Hexagonal Co7Ni from first principles

Co7Ni was modelled from Co7Pd (P-6m2) by replacing Pd by Ni.

How was it computed?
We optimised the atoms and lattice with plane-wave r2SCAN in VASP, keeping the symmetry. We then ran BEEF-vdW (VASP) on the result. For comparison we relaxed it with PBEsol (VASP) and the machine-learned potential MACE-MPA-0.

Computing times, on virtual CPUs of a shared Intel Xeon server
Method | k-points | One run
r2SCAN (VASP) | 9×9×10 | not given
r2SCAN (GPAW) | 9×9×10 | 12 min on 8 CPUs
PBEsol (VASP) | 9×9×10 | not given
BEEF-vdW (VASP) | 9×9×10 | not given
MACE-MPA-0 | n/a | under 1 s on 1 CPU
One run is the wall time to compute the 8-atom cell from scratch, at fixed geometry with those k-points, plus any analysis of its bands, orbitals and charges, which differs between methods.

r2SCAN tends to overstate a metal's moments. BEEF-vdW is a GGA with nonlocal correlation for dispersion forces, fitted with surface chemistry in mind. The density of states is a broadened average over interpolated bands, and can be 20% or more from the value at the Fermi level itself. The spins were started parallel, and another order may lie lower.

Where are the atoms?
{"space_group": "P-6m2 (No. 187)", "abc_angstrom": [4.95, 4.95, 4.002], "angles": [90, 90, 120], "sites": [["Co", "1e", 0.6667, 0.3333, 0], ["Co", "3j", 0.1669, 0.3338, 0], ["Co", "3k", 0.001, 0.5005, 0.5], ["Ni", "1b", 0, 0, 0.5]]}

What does the calculation predict?
Formation energy (eV/atom): r2SCAN gives −0.016, PBEsol gives −0.009, MACE-MPA-0 gives −0.002
Spin moment per atom (μB): r2SCAN gives 1.63, PBEsol gives 1.46, BEEF-vdW gives 1.48
Volume per atom (Å³): r2SCAN gives 10.61, PBEsol gives 10.32, MACE-MPA-0 gives 10.88
Bulk modulus (GPa): MACE-MPA-0 gives 208
Density of states at E_F (states/eV per atom): r2SCAN gives 0.76, PBEsol gives 0.82, BEEF-vdW gives 0.85

It has no band gap in r2SCAN, and the states at the Fermi level are mainly Co d.

What is known of its stability?
At 0 K, MACE-MPA-0 finds no imaginary vibration in a supercell of 64 atoms.